Tetragonal Ni8In from first principles

The starting structure is a calculated one from the Open Quantum Materials Database.

How was it computed?
We optimised the atoms and lattice with plane-wave r2SCAN in VASP, keeping the symmetry. For comparison we relaxed it with PBEsol (VASP).

Computing times, on virtual CPUs of a shared Intel Xeon server
Method | k-points | One run
r2SCAN (VASP) | 9×9×9 | not given
r2SCAN (GPAW) | 9×9×9 | 24 min on 8 CPUs
PBEsol (VASP) | 9×9×9 | not given
MS-B86bl (VASP) | 9×9×9 | not given
One run is the wall time to compute the 9-atom cell from scratch, at fixed geometry with those k-points, plus any analysis of its bands, orbitals and charges, which differs between methods.

r2SCAN tends to overstate a metal's moments. The density of states is a broadened average over interpolated bands, and can be 20% or more from the value at the Fermi level itself. The spins were started parallel.

What does the calculation predict?
Property | r2SCAN | PBEsol
Formation energy (eV/atom) | 0.014 | −0.008
Spin moment per atom (μB) | 0.47 | 0.32
Volume per atom (Å³) | 11.48 | 11.29
Density of states within 0.4 eV of E_F (states/eV per atom) | 1.17 | 1.59

It has no band gap in r2SCAN, and the states at the Fermi level are mainly Ni d.

Where are the atoms?
Tetragonal, I4/mmm (No. 139), with a = 7.599 Å, c = 3.578 Å
Ni 8h (0.325, 0.325, 0), 8i (0, 0.342, 0)
In 2a (0, 0, 0)